Relaxed structures from a DFT study of interstitial Ti in Sb2Te3 (R-3m)

They can include metastable forms and reference structures, such as a clean host or a free molecule. Learned potentials proposed many of the starting structures, and made any amorphous part.

A periodic cell (Sb38Te57Ti, charge +2, atomic moments summing to 1.5 μB), relaxed in r2SCAN+rVV10:
96
Lattice="-4.2864 9.8991 -10.3073 -15.0026 3.7122 0 -4.2864 12.3739 10.3073" pbc="T T T"
Sb -12.859 12.341 -8.332
Sb -17.152 12.367 -8.338
Sb -8.559 12.374 -8.287
Te -4.274 7.417 -6.611
Te -14.997 11.134 -6.623
Te -10.705 11.134 -6.612
Te -6.412 11.136 -6.608
Te -17.137 14.826 -6.639
Te -12.857 14.82 -6.634
Te -8.57 14.843 -6.617
Te -10.72 6.179 -3.683
Te -6.425 6.19 -3.685
Te -17.135 9.903 -3.675
Te -12.852 9.905 -3.682
Te -8.57 9.885 -3.694
Te -4.284 9.886 -3.689
Te -15.003 13.623 -3.682
Te -10.701 13.616 -3.675
Te -6.419 13.592 -3.694
Te -17.175 17.297 -3.685
Te -8.525 17.295 -3.668
Te -12.849 17.374 -3.666
Sb -12.87 4.939 -1.974
Sb -8.566 4.934 -2.005
Sb -4.274 4.98 -1.961
Sb -6.431 8.648 -1.993
Sb -14.987 8.663 -1.97
Sb -10.727 8.651 -2.005
Sb -17.164 12.371 -1.99
Sb -12.859 12.392 -1.996
Sb -8.571 12.364 -2.007
Sb -19.314 16.065 -1.984
Sb -15.065 16.107 -1.996
Sb -6.406 16.063 -1.969
Sb -10.611 16.079 -1.926
Sb -8.508 19.746 -1.942
Sb -17.157 19.753 -1.945
Sb -12.825 19.798 -1.813
Te -10.706 3.696 0.005
Te -6.421 3.694 -0.008
Te -2.138 3.704 -0.018
Te -12.851 7.421 0.003
Te -8.569 7.413 0.015
Te -4.284 7.446 0.009
Te -14.998 11.14 0.017
Te -10.726 11.144 0.005
Te -6.432 11.134 0.022
Te -8.565 14.846 -0.023
Te -17.136 14.863 -0.001
Te -12.854 14.859 0.018
Te -19.258 18.552 -0.004
Te -15.007 18.55 0.028
Te -10.697 18.551 0.023
Te -21.426 22.265 -0.028
Te -17.129 22.256 -0.011
Te -12.852 22.286 0.025
Te -8.574 22.263 -0.001
Sb -10.7 6.106 1.93
Sb -12.919 9.936 1.933
Sb -8.608 9.892 1.872
Sb -4.252 9.93 1.948
Sb -10.805 13.632 1.921
Sb -6.455 6.123 1.965
Sb -14.983 6.178 1.972
Sb -17.155 9.922 1.997
Sb -14.997 13.629 1.982
Sb -6.361 13.594 1.995
Sb -17.115 17.334 2.017
Sb -12.849 17.34 2.013
Sb -8.553 17.306 2.015
Sb -19.244 21.042 1.997
Sb -14.985 21.046 2.001
Sb -10.694 21.041 2.014
Te -10.789 8.601 3.699
Te -6.337 8.601 3.713
Te -15.009 8.665 3.668
Te -17.143 12.38 3.68
Te -12.868 12.387 3.671
Te -8.563 12.487 3.718
Te -19.275 16.093 3.701
Te -14.994 16.09 3.71
Te -10.72 16.087 3.681
Te -6.405 16.088 3.682
Te -17.142 19.809 3.708
Te -12.851 19.811 3.708
Ti -8.55 9.892 4.923
Te -14.972 11.113 6.63
Te -10.66 11.107 6.619
Te -6.473 11.108 6.641
Te -17.134 14.83 6.637
Te -12.831 14.841 6.614
Te -8.556 14.898 6.638
Te -19.294 18.567 6.639
Sb -14.97 13.577 8.311
Sb -10.662 13.647 8.328
Sb -6.444 13.682 8.369

A periodic cell (Sb38Te57Ti), relaxed in r2SCAN+rVV10:
96
Lattice="-4.2864 9.8991 -10.3073 -15.0026 3.7122 0 -4.2864 12.3739 10.3073" pbc="T T T"
Sb -12.858 12.328 -8.343
Sb -8.558 12.328 -8.343
Sb -17.157 12.379 -8.334
Te -4.3 7.427 -6.635
Te -15.006 11.144 -6.626
Te -10.706 11.113 -6.648
Te -6.428 11.114 -6.632
Te -17.146 14.835 -6.633
Te -12.856 14.791 -6.63
Te -8.576 14.81 -6.625
Te -12.857 17.253 -3.832
Te -10.707 6.207 -3.669
Te -6.432 6.221 -3.655
Te -17.139 9.905 -3.682
Te -12.836 9.894 -3.674
Te -8.56 9.889 -3.657
Te -4.293 9.889 -3.66
Te -15.029 13.586 -3.684
Te -10.712 13.587 -3.665
Te -6.436 13.599 -3.665
Te -17.203 17.267 -3.661
Te -8.534 17.286 -3.67
Sb -12.84 19.813 -2.122
Sb -12.88 4.95 -1.982
Sb -4.281 5.007 -1.961
Sb -14.983 8.663 -1.977
Sb -10.72 8.653 -1.959
Sb -17.143 12.384 -2.006
Sb -8.57 12.356 -1.971
Sb -15.069 16.083 -2.025
Sb -10.645 16.059 -1.959
Sb -6.419 16.052 -1.965
Sb -8.578 5.022 -1.931
Sb -6.434 8.674 -1.936
Sb -12.814 12.342 -1.932
Sb -19.353 16.037 -1.903
Sb -17.167 19.743 -1.948
Sb -8.523 19.73 -1.943
Te -10.714 3.72 0.019
Te -6.425 3.708 0
Te -2.14 3.701 -0.027
Te -12.852 7.423 0.012
Te -8.569 7.422 0.035
Te -14.998 11.133 0.029
Te -10.721 11.142 0.023
Te -12.849 14.843 0.013
Te -17.151 14.862 -0.003
Te -8.58 14.851 -0.014
Te -19.274 18.55 0.012
Te -14.975 18.559 -0.042
Te -10.723 18.562 -0.036
Te -21.434 22.284 -0.031
Te -17.138 22.255 -0.043
Te -12.861 22.255 -0.042
Te -4.293 7.452 0.058
Te -6.467 11.138 0.052
Sb -12.902 9.964 1.944
Sb -17.11 17.349 1.944
Sb -14.994 21.027 1.938
Sb -10.68 6.113 1.956
Sb -6.433 6.133 1.984
Sb -14.976 6.186 1.977
Sb -17.157 9.91 2.014
Sb -4.271 9.93 1.951
Sb -15.001 13.643 1.97
Sb -10.778 13.638 1.955
Sb -6.385 13.598 2.023
Sb -12.861 17.337 1.972
Sb -8.583 17.342 1.951
Sb -19.27 21.039 2.001
Sb -10.708 21.041 1.964
Sb -8.617 9.877 2.238
Te -15.005 8.661 3.678
Te -17.142 12.388 3.672
Te -12.875 12.4 3.674
Te -19.249 16.137 3.679
Te -14.991 16.094 3.68
Te -10.721 16.109 3.661
Te -6.414 16.119 3.673
Te -17.14 19.816 3.667
Te -12.87 19.806 3.662
Te -10.821 8.597 3.831
Te -6.267 8.579 3.865
Te -8.573 12.543 3.88
Ti -8.546 9.896 5.017
Te -10.763 11.152 6.499
Te -6.385 11.156 6.512
Te -15.003 11.115 6.638
Te -17.137 14.851 6.622
Te -12.85 14.869 6.622
Te -8.575 14.933 6.64
Te -19.292 18.577 6.632
Sb -14.976 13.608 8.285
Sb -10.713 13.687 8.326
Sb -6.467 13.69 8.352
Te -4.29 12.371 10.291

A periodic cell (Sb38Te57Ti, charge +1, atomic moments summing to 0.8 μB), relaxed in r2SCAN+rVV10:
96
Lattice="-4.2864 9.8991 -10.3073 -15.0026 3.7122 0 -4.2864 12.3739 10.3073" pbc="T T T"
Sb -12.844 12.308 -8.358
Sb -17.147 12.357 -8.36
Sb -8.546 12.354 -8.307
Te -17.122 14.814 -6.661
Te -12.85 14.786 -6.662
Te -4.261 7.421 -6.639
Te -14.985 11.125 -6.647
Te -10.697 11.117 -6.634
Te -6.403 11.124 -6.623
Te -8.574 14.825 -6.635
Te -10.707 6.182 -3.7
Te -6.403 6.199 -3.682
Te -17.117 9.905 -3.676
Te -12.838 9.903 -3.681
Te -8.558 9.881 -3.688
Te -4.273 9.873 -3.684
Te -14.974 13.596 -3.673
Te -10.694 13.597 -3.664
Te -6.415 13.56 -3.678
Te -17.185 17.252 -3.672
Te -8.524 17.282 -3.679
Te -12.833 17.395 -3.711
Sb -12.841 4.939 -1.994
Sb -8.554 4.996 -1.974
Sb -4.262 4.99 -1.951
Sb -6.417 8.65 -1.985
Sb -14.968 8.656 -1.984
Sb -10.71 8.651 -1.998
Sb -17.135 12.371 -1.997
Sb -8.569 12.35 -1.982
Sb -6.407 16.038 -1.983
Sb -15.033 16.086 -2.032
Sb -8.467 19.732 -1.952
Sb -12.797 12.358 -1.932
Sb -19.345 16.017 -1.917
Sb -10.625 16.076 -1.94
Sb -17.194 19.676 -1.922
Sb -12.829 19.798 -1.853
Te -8.561 7.301 -0.081
Te -10.694 3.668 -0.026
Te -6.41 3.678 -0.023
Te -2.124 3.697 -0.022
Te -12.841 7.404 -0.011
Te -4.273 7.458 0.031
Te -14.98 11.117 0.022
Te -10.687 11.113 0.025
Te -12.832 14.841 0.022
Te -8.563 14.839 -0.022
Te -17.112 14.851 0.009
Te -19.257 18.538 -0.018
Te -14.998 18.533 0.013
Te -10.684 18.547 0.006
Te -17.104 22.242 -0.047
Te -21.41 22.257 -0.05
Te -12.841 22.277 0.008
Te -6.453 11.12 0.05
Sb -10.692 6.048 1.885
Sb -6.44 6.065 1.919
Sb -12.871 9.921 1.939
Sb -4.257 9.916 1.935
Sb -14.97 6.169 1.957
Sb -17.137 9.909 1.996
Sb -14.974 13.61 1.986
Sb -10.75 13.613 1.956
Sb -17.108 17.312 2.009
Sb -12.827 17.326 1.993
Sb -8.532 17.325 1.972
Sb -19.223 21.031 1.984
Sb -14.963 21.026 1.957
Sb -10.698 21.044 1.976
Sb -8.58 9.739 2.064
Sb -6.409 13.576 2.06
Te -10.781 8.533 3.74
Te -14.993 8.645 3.659
Te -6.35 8.576 3.72
Te -17.133 12.369 3.678
Te -12.841 12.353 3.678
Te -19.274 16.088 3.705
Te -14.981 16.078 3.703
Te -10.709 16.095 3.661
Te -6.381 16.118 3.666
Te -17.125 19.805 3.684
Te -12.837 19.804 3.683
Te -8.553 12.694 3.911
Ti -8.56 10.044 4.807
Te -12.812 14.747 6.532
Te -14.978 11.055 6.61
Te -10.637 11.067 6.599
Te -6.471 11.097 6.625
Te -17.11 14.825 6.61
Te -8.547 14.956 6.639
Te -19.277 18.559 6.625
Sb -14.909 13.555 8.225
Sb -10.691 13.629 8.241
Sb -6.435 13.679 8.348
Te -19.278 16.069 10.281

A periodic cell (Sb38Te57Ti, charge +3, atomic moments summing to 0.8 μB), relaxed in r2SCAN+rVV10:
96
Lattice="-4.2864 9.8991 -10.3073 -15.0026 3.7122 0 -4.2864 12.3739 10.3073" pbc="T T T"
Sb -12.856 12.332 -8.327
Sb -17.152 12.36 -8.34
Sb -8.551 12.376 -8.272
Te -4.264 7.407 -6.607
Te -14.996 11.129 -6.625
Te -10.701 11.132 -6.606
Te -6.4 11.134 -6.602
Te -17.13 14.821 -6.642
Te -12.852 14.81 -6.638
Te -8.585 14.843 -6.616
Te -10.726 6.173 -3.687
Te -6.421 6.182 -3.686
Te -17.128 9.906 -3.664
Te -12.855 9.909 -3.68
Te -8.571 9.88 -3.701
Te -4.281 9.882 -3.692
Te -14.998 13.62 -3.666
Te -10.701 13.615 -3.669
Te -6.42 13.586 -3.698
Te -17.166 17.307 -3.694
Te -8.525 17.29 -3.66
Te -12.833 17.386 -3.679
Sb -12.87 4.94 -1.961
Sb -8.565 4.919 -2.023
Sb -4.265 4.983 -1.959
Sb -10.729 8.644 -2.018
Sb -6.437 8.639 -2.003
Sb -14.98 8.665 -1.956
Sb -17.179 12.369 -1.983
Sb -12.86 12.398 -2.001
Sb -8.578 12.357 -2.013
Sb -19.313 16.066 -1.999
Sb -15.059 16.131 -2.016
Sb -6.406 16.053 -1.971
Sb -10.586 16.074 -1.903
Sb -17.157 19.75 -1.931
Sb -8.481 19.739 -1.937
Sb -12.819 19.811 -1.787
Te -10.704 3.696 0.016
Te -6.416 3.697 0
Te -2.133 3.7 -0.016
Te -12.843 7.421 0.01
Te -8.568 7.394 -0.006
Te -4.284 7.441 0.011
Te -14.999 11.141 0.034
Te -10.715 11.13 0.014
Te -6.417 11.142 0.007
Te -8.56 14.839 -0.024
Te -17.131 14.865 0.007
Te -12.854 14.858 0.033
Te -19.266 18.542 0.008
Te -15.004 18.544 0.032
Te -10.691 18.55 0.027
Te -21.422 22.26 -0.034
Te -17.127 22.253 -0.007
Te -12.845 22.289 0.031
Te -8.571 22.262 0.003
Sb -8.578 9.87 1.794
Sb -10.695 6.077 1.927
Sb -12.938 9.946 1.937
Sb -4.238 9.944 1.928
Sb -10.827 13.628 1.907
Sb -6.467 6.114 1.95
Sb -14.976 6.176 1.971
Sb -17.164 9.932 2.012
Sb -15 13.636 1.995
Sb -6.334 13.586 2.017
Sb -17.096 17.34 2.027
Sb -12.829 17.341 2.023
Sb -8.546 17.294 2.023
Sb -19.229 21.039 2.005
Sb -10.682 21.038 2.028
Sb -14.967 21.052 2.008
Te -10.742 8.631 3.704
Te -6.373 8.623 3.698
Te -15.006 8.667 3.672
Te -17.153 12.387 3.685
Te -12.871 12.394 3.672
Te -8.572 12.402 3.706
Te -19.264 16.085 3.705
Te -14.989 16.095 3.717
Te -10.707 16.074 3.685
Te -6.398 16.08 3.69
Te -17.132 19.813 3.71
Te -12.841 19.812 3.715
Ti -8.57 9.896 4.981
Te -14.968 11.108 6.632
Te -10.673 11.112 6.636
Te -6.481 11.09 6.633
Te -17.129 14.828 6.642
Te -12.822 14.831 6.618
Te -8.55 14.888 6.642
Te -19.294 18.567 6.652
Sb -14.963 13.561 8.307
Sb -10.645 13.651 8.341
Sb -6.435 13.696 8.376

A periodic cell (Sb20Te30Ti, charge +2, atomic moments summing to 1.5 μB), relaxed in r2SCAN+rVV10:
51
Lattice="10.7161 -3.7122 0 -4.2864 2.4748 -10.3073 0 14.8487 0" pbc="T T T"
Te -4.269 2.474 -10.301
Te 0.008 2.478 -10.304
Te 4.301 9.879 -10.283
Te -2.139 13.73 -10.304
Ti -2.169 11.043 -9.529
Sb 6.421 1.207 -8.36
Sb -2.123 8.367 -8.358
Sb 2.157 8.614 -8.372
Sb 2.166 1.251 -8.336
Sb 0.005 4.881 -8.336
Sb 4.258 4.88 -8.345
Sb 4.314 12.414 -8.339
Sb -2.11 16.128 -8.301
Sb 0.181 12.46 -8.228
Sb 6.272 8.761 -8.143
Te -0.019 7.426 -6.651
Te 4.279 0.02 -6.626
Te 2.092 3.715 -6.596
Te 6.417 3.714 -6.647
Te -2.167 3.758 -6.611
Te 4.242 7.397 -6.586
Te 2.165 11.101 -6.632
Te -2.128 11.169 -6.643
Te 6.408 11.196 -6.561
Te 0.015 14.885 -6.595
Te 0.033 2.391 -3.769
Te 4.321 2.396 -3.773
Te 6.472 -1.29 -3.712
Te 8.582 2.465 -3.704
Te 2.134 6.197 -3.711
Te 6.421 6.189 -3.749
Te 0.003 9.914 -3.687
Te 4.302 9.907 -3.656
Te 8.615 9.886 -3.702
Te 2.179 13.544 -3.683
Sb 2.13 8.686 -2.162
Sb 2.153 1.179 -2.106
Sb 4.319 4.924 -2.062
Sb 8.606 -2.486 -2.029
Sb 6.423 1.226 -2.039
Sb -0.027 4.929 -2.036
Sb 8.524 4.94 -2.005
Sb 6.469 8.663 -1.999
Sb -0.025 12.394 -1.95
Sb 4.323 12.4 -1.933
Te 10.549 3.611 -0.087
Te 4.439 7.319 -0.087
Te 8.57 -0.01 -0.013
Te 2.143 3.684 -0.014
Te 6.416 3.684 -0.05
Te 6.465 11.123 -0.003

A periodic cell (Sb38Te57Ti), relaxed in r2SCAN+rVV10:
96
Lattice="-4.2864 9.8991 -10.3073 -15.0026 3.7122 0 -4.2864 12.3739 10.3073" pbc="T T T"
Te -4.302 9.904 -10.27
Sb -12.895 12.361 -8.475
Sb -17.261 12.418 -8.345
Sb -8.572 12.492 -8.319
Te -4.334 7.437 -6.661
Te -6.451 11.204 -6.655
Te -17.222 14.891 -6.672
Te -14.952 11.186 -6.623
Te -10.903 11.24 -6.602
Te -12.899 14.714 -6.643
Ti -12.854 12.302 -4.806
Te -12.928 9.618 -3.918
Te -15.166 13.652 -3.86
Te -10.612 13.756 -3.751
Te -6.472 6.197 -3.675
Te -17.185 9.874 -3.659
Te -8.608 9.913 -3.686
Te -10.742 6.176 -3.636
Te -4.291 9.891 -3.62
Te -6.439 13.649 -3.636
Te -17.159 17.334 -3.649
Te -12.883 17.399 -3.629
Te -8.589 17.368 -3.613
Sb -12.837 12.511 -2.135
Sb -12.885 4.94 -1.963
Sb -8.602 4.969 -1.964
Sb -4.32 4.965 -1.997
Sb -15.046 8.693 -1.987
Sb -10.725 8.678 -1.991
Sb -6.455 8.658 -1.984
Sb -8.541 12.346 -1.991
Sb -19.295 16.097 -1.96
Sb -14.988 16.167 -1.993
Sb -17.164 19.822 -1.989
Sb -17.144 12.366 -1.95
Sb -6.441 16.119 -1.945
Sb -10.72 16.2 -1.901
Sb -8.551 19.824 -1.928
Sb -12.858 19.881 -1.935
Te -10.755 11.161 -0.053
Te -10.771 3.728 -0.035
Te -6.449 3.729 0
Te -2.212 3.732 0.008
Te -12.863 7.432 -0.001
Te -8.612 7.432 -0.033
Te -4.333 7.426 -0.031
Te -6.471 11.15 -0.034
Te -14.976 11.152 -0.047
Te -17.17 14.797 -0.048
Te -12.884 14.927 0.027
Te -8.593 14.866 -0.016
Te -19.298 18.577 0.012
Te -15.02 18.563 0.015
Te -10.748 18.602 0.01
Te -21.443 22.294 0.019
Te -17.17 22.256 -0.042
Te -12.919 22.318 0.054
Sb -15.055 6.221 1.942
Sb -10.82 6.164 1.936
Sb -12.868 9.91 1.94
Sb -8.677 9.907 1.892
Sb -17.099 9.954 1.857
Sb -10.743 13.619 1.945
Sb -12.895 17.231 1.923
Sb -17.191 17.262 1.906
Sb -8.598 17.316 1.946
Sb -6.421 6.195 1.961
Sb -4.334 9.889 1.953
Sb -15.034 13.604 1.958
Sb -6.481 13.604 1.958
Sb -15.045 20.934 1.97
Sb -19.29 20.987 1.972
Sb -10.835 21.061 2.036
Te -4.264 5.051 3.626
Te -15.035 8.7 3.609
Te -10.748 8.657 3.622
Te -6.466 8.668 3.612
Te -17.174 12.389 3.62
Te -12.867 12.388 3.63
Te -8.603 12.37 3.62
Te -19.323 16.073 3.62
Te -15.027 16.059 3.631
Te -10.715 16.075 3.645
Te -6.44 16.085 3.632
Te -17.188 19.675 3.61
Te -12.916 19.863 3.701
Te -15.028 11.144 6.647
Te -12.89 14.853 6.647
Te -6.452 11.149 6.676
Te -10.738 11.166 6.66
Te -8.59 14.85 6.654
Te -17.175 14.851 6.655
Te -19.362 18.561 6.698
Sb -14.995 13.615 8.327
Sb -10.757 13.622 8.346
Sb -6.486 13.612 8.34

A periodic cell (Sb38Te57Ti), relaxed in r2SCAN+rVV10:
96
Lattice="-4.2864 9.8991 -10.3073 -15.0026 3.7122 0 -4.2864 12.3739 10.3073" pbc="T T T"
Te -19.287 13.63 -10.275
Sb -17.138 12.348 -8.35
Sb -12.843 12.343 -8.319
Sb -8.539 12.49 -8.204
Te -4.276 7.373 -6.666
Te -15.006 11.102 -6.671
Te -17.136 14.839 -6.668
Te -12.867 14.839 -6.648
Te -8.56 14.89 -6.581
Te -10.931 10.955 -6.377
Te -6.229 11.041 -6.441
Ti -8.6 12.26 -5.514
Te -8.556 9.989 -3.703
Te -10.608 13.533 -3.703
Te -6.423 13.588 -3.703
Te -10.749 6.182 -3.638
Te -6.402 6.178 -3.62
Te -12.956 9.849 -3.643
Te -17.128 9.88 -3.621
Te -4.202 9.852 -3.621
Te -14.976 13.568 -3.625
Te -17.097 17.328 -3.628
Te -12.812 17.348 -3.627
Te -8.558 17.378 -3.633
Sb -4.262 4.947 -1.951
Sb -10.84 8.628 -2.026
Sb -14.922 16.097 -1.998
Sb -10.65 16.129 -1.984
Sb -6.422 16.101 -1.964
Sb -12.814 4.94 -1.929
Sb -8.481 4.913 -1.883
Sb -15.081 8.581 -1.868
Sb -6.303 8.656 -1.94
Sb -12.869 12.273 -1.943
Sb -8.567 12.337 -1.863
Sb -17.102 12.352 -1.92
Sb -19.233 16.061 -1.933
Sb -17.114 19.805 -1.948
Sb -8.538 19.847 -1.93
Sb -12.832 19.889 -1.88
Te -10.687 3.696 0.033
Te -6.446 3.706 0.023
Te -12.836 7.439 -0.006
Te -8.553 7.442 0.039
Te -4.287 7.414 -0.009
Te -14.935 11.112 0.026
Te -10.658 11.127 0.013
Te -6.387 11.132 0.007
Te -17.127 14.84 -0.015
Te -12.814 14.83 0.007
Te -8.537 14.843 -0.001
Te -19.277 18.543 -0.022
Te -10.694 18.545 0.003
Te -14.973 18.565 0.013
Te -21.425 22.25 -0.015
Te -17.123 22.265 0.037
Te -12.86 22.276 0.048
Te -2.156 3.702 0.064
Sb -6.568 6.221 1.921
Sb -14.961 13.61 1.947
Sb -10.692 13.586 1.937
Sb -14.977 6.195 1.959
Sb -10.717 6.17 1.97
Sb -17.04 9.898 1.997
Sb -12.803 9.901 2.017
Sb -8.548 9.907 2.004
Sb -4.259 9.9 1.966
Sb -6.416 13.603 1.984
Sb -17.146 17.322 1.958
Sb -12.849 17.259 1.956
Sb -8.564 17.278 1.99
Sb -19.256 21.012 1.955
Sb -14.957 21.009 1.963
Sb -10.739 20.991 2.015
Te -17.103 12.376 3.639
Te -14.992 16.08 3.638
Te -17.143 19.756 3.629
Te -10.683 8.648 3.682
Te -14.939 8.676 3.675
Te -6.414 8.662 3.656
Te -12.832 12.375 3.655
Te -8.55 12.378 3.67
Te -10.711 16.049 3.655
Te -19.263 16.071 3.658
Te -6.419 16.066 3.662
Te -12.84 19.763 3.672
Te -14.963 11.155 6.671
Te -10.682 11.155 6.685
Te -6.403 11.178 6.691
Te -17.117 14.843 6.688
Te -8.564 14.847 6.673
Te -12.835 14.862 6.689
Te -19.285 18.554 6.693
Sb -14.963 13.601 8.368
Sb -10.68 13.622 8.353
Sb -6.399 13.623 8.364

A periodic cell (Sb20Te30Ti), relaxed in r2SCAN+rVV10:
51
Lattice="10.7161 -3.7122 0 -4.2864 2.4748 -10.3073 0 14.8487 0" pbc="T T T"
Te 0.013 2.499 -10.295
Te -2.112 6.167 -10.285
Te 0.032 9.896 -10.284
Te -4.145 9.811 -10.21
Sb 6.482 1.219 -8.376
Sb -2.125 16.067 -8.369
Sb 2.18 1.181 -8.348
Sb 4.303 4.954 -8.34
Sb 6.425 8.629 -8.323
Sb -2.15 8.669 -8.344
Sb 0.016 12.329 -8.313
Sb 4.283 12.379 -8.333
Sb 0.03 4.975 -8.23
Sb 2.117 8.647 -8.06
Te 6.441 3.673 -6.707
Te 6.412 11.15 -6.672
Te 4.296 -0.005 -6.622
Te -2.151 3.691 -6.647
Te 2.172 3.683 -6.632
Te -2.146 11.174 -6.625
Te -0.017 14.894 -6.64
Te 4.312 7.454 -6.541
Te 2.119 11.168 -6.545
Te 0.061 7.404 -6.419
Te 6.374 6.051 -4.107
Te 2.057 6.143 -3.848
Te 8.61 9.889 -3.753
Te 4.245 9.951 -3.785
Te 6.428 -1.231 -3.657
Te 0.016 2.433 -3.691
Te 4.302 2.351 -3.741
Te 8.583 2.401 -3.731
Te 0.011 9.873 -3.7
Te 2.125 13.601 -3.658
Sb 4.048 4.781 -2.161
Sb 6.402 8.955 -2.159
Sb 2.173 8.64 -2.056
Sb 8.568 -2.437 -1.987
Sb 6.438 1.257 -1.964
Sb -0.012 4.908 -2.031
Sb 2.116 1.207 -1.946
Sb 8.757 4.793 -1.94
Sb -0.038 12.322 -1.945
Sb 4.242 12.443 -1.948
Ti 6.366 6.231 -1.572
Te 8.585 0.005 -0.007
Te 6.433 3.758 -0.002
Te 8.516 7.383 -0.003
Te 2.141 11.076 -0.032
Te 10.686 11.083 -0.007
Te 6.413 11.162 -0.005

A periodic cell (Sb38Te57Ti), relaxed in r2SCAN+rVV10:
96
Lattice="-4.2864 9.8991 -10.3073 -15.0026 3.7122 0 -4.2864 12.3739 10.3073" pbc="T T T"
Te -4.288 9.905 -10.28
Sb -12.868 12.374 -8.381
Sb -6.405 8.705 -8.283
Sb -8.526 12.345 -8.281
Sb -17.139 12.366 -8.304
Te -14.984 11.125 -6.662
Te -10.797 11.166 -6.691
Te -17.104 14.835 -6.659
Te -12.837 14.83 -6.659
Te -4.255 7.386 -6.641
Te -6.394 11.117 -6.599
Te -8.584 14.853 -6.631
Te -8.621 10.157 -4.185
Te -6.33 13.712 -3.76
Te -10.716 6.097 -3.706
Te -6.428 6.122 -3.691
Te -12.881 9.889 -3.68
Te -4.211 9.915 -3.691
Te -10.802 13.72 -3.709
Te -17.129 9.891 -3.639
Te -14.963 13.598 -3.607
Te -17.087 17.305 -3.6
Te -12.846 17.353 -3.611
Te -8.561 17.372 -3.622
Sb -8.542 12.711 -2.267
Sb -10.89 8.478 -2.072
Sb -4.242 4.915 -1.951
Sb -6.178 8.512 -2.018
Sb -15 8.652 -1.966
Sb -17.067 12.395 -1.976
Sb -6.378 16.18 -1.965
Sb -12.854 4.919 -1.948
Sb -8.532 4.971 -1.933
Sb -12.806 12.337 -1.902
Sb -19.272 16.055 -1.935
Sb -14.975 16.097 -1.915
Sb -10.709 16.19 -1.929
Sb -17.106 19.782 -1.933
Sb -12.832 19.833 -1.914
Sb -8.562 19.854 -1.907
Ti -8.555 9.956 -1.668
Te -6.441 11.105 -0.052
Te -10.727 3.736 -0.013
Te -6.411 3.729 0.017
Te -2.13 3.725 0.043
Te -8.557 7.519 -0.027
Te -14.966 11.116 0.027
Te -10.64 11.058 -0.009
Te -17.148 14.846 0
Te -12.824 14.816 0.02
Te -8.561 14.821 -0.023
Te -19.297 18.54 0.01
Te -14.996 18.559 0.022
Te -10.712 18.569 0.026
Te -21.431 22.269 0.008
Te -17.148 22.259 0.014
Te -12.895 7.397 0.083
Te -12.858 22.271 0.061
Te -4.154 7.366 0.152
Sb -10.707 13.573 1.945
Sb -10.704 6.177 1.978
Sb -6.403 6.185 1.971
Sb -14.919 6.28 1.97
Sb -17.199 9.933 2.017
Sb -12.872 9.863 2.021
Sb -4.3 9.875 1.987
Sb -14.998 13.588 1.976
Sb -6.45 13.597 1.962
Sb -17.17 17.321 1.98
Sb -12.871 17.305 1.993
Sb -8.586 17.285 1.97
Sb -19.291 21.013 1.976
Sb -14.998 21.025 1.991
Sb -8.582 9.86 2.189
Te -10.722 16.044 3.645
Te -10.681 8.621 3.742
Te -6.375 8.638 3.734
Te -17.14 12.407 3.679
Te -12.842 12.375 3.656
Te -8.567 12.379 3.712
Te -19.301 16.09 3.652
Te -15.002 16.067 3.659
Te -6.435 16.06 3.65
Te -17.172 19.783 3.668
Te -12.865 19.776 3.672
Te -14.842 8.595 3.762
Te -10.7 11.148 6.705
Te -14.971 11.15 6.674
Te -6.427 11.167 6.704
Te -17.145 14.856 6.691
Te -12.84 14.853 6.699
Te -8.559 14.854 6.706
Te -19.307 18.548 6.685
Sb -14.966 13.634 8.382
Sb -10.706 13.621 8.392
Sb -6.399 13.635 8.414
